Computed properties of CuAu5Ag2In6Sn2 (Fmm2)

This crystal was modelled from Au3AgIn3Sn (Pmm2; itself made from Au4In3Sn by substitution) by replacing 16.7% of the Au by Cu in an ordered pattern.

How was it computed?
VASP relaxed the cell in r2SCAN, with PBE PAW potentials (Cu, Ag, In_d, Sn_d, Au), a 500 eV cutoff, Gaussian smearing of 0.1 eV. A copy was also relaxed with PBEsol (Quantum ESPRESSO) and the machine-learned potential PET-MAD-S 1.6.

Computing times, on virtual CPUs of a shared Intel Xeon server
Method | k-points | One run
r2SCAN (VASP) | 5×5×5 | not given
r2SCAN (GPAW) | 5×5×5 | 43 min on 8 CPUs
PBEsol (Quantum ESPRESSO) | 5×5×5 | not given
PET-MAD-S 1.6 | n/a | under 1 s on 1 CPU
One run is the wall time to compute the 16-atom cell from scratch, at fixed geometry with those k-points, plus any analysis of its bands, orbitals and charges, which differs between methods.

In a related crystal, the density of states within 0.4 eV of E_F still moved on a denser k-mesh. The density of states is a broadened average over interpolated bands, and can be 20% or more from the value at the Fermi level itself.

What does the calculation predict?
Property | r2SCAN | PBEsol | PET-MAD-S 1.6
Formation energy (eV/atom) | −0.117 | −0.137 | −0.094
Volume per atom (Å³) | 20.85 | 20.04 | 20.81
Density of states within 0.4 eV of E_F (states/eV per atom) | 0.31 | 0.31 | n/a

It has no band gap in r2SCAN.

What is known of its stability?
At 0 K, PET-MAD-S 1.6 finds a vibration that is very soft or unstable. Its r2SCAN energy of mixing from Au3AgIn3Sn and Cu3AgIn3Sn in the Pmm2 structure is +11 meV/atom.

Where are the atoms?
The crystal is orthorhombic (Fmm2). Its primitive cell in extended XYZ format, in Å:
16
Lattice="-3.6455 4.3783 0 -3.6455 -4.3783 0 3.6455 0 10.4504" pbc="T T T"
Ag 1.823 -0.082 9.62
Ag -1.823 0.082 9.62
In 0.022 2.189 8.955
In -0.022 -2.189 8.955
In 0 0 1.499
In -3.645 0 1.499
In 1.823 -0.139 6.783
In -1.823 0.139 6.783
Sn -1.823 -2.189 3.523
Sn -1.823 2.189 3.701
Cu -1.823 -2.189 0.852
Au -1.823 2.189 0.893
Au 0.184 2.189 6.176
Au -0.184 -2.189 6.176
Au 0 0 4.283
Au -3.645 0 4.283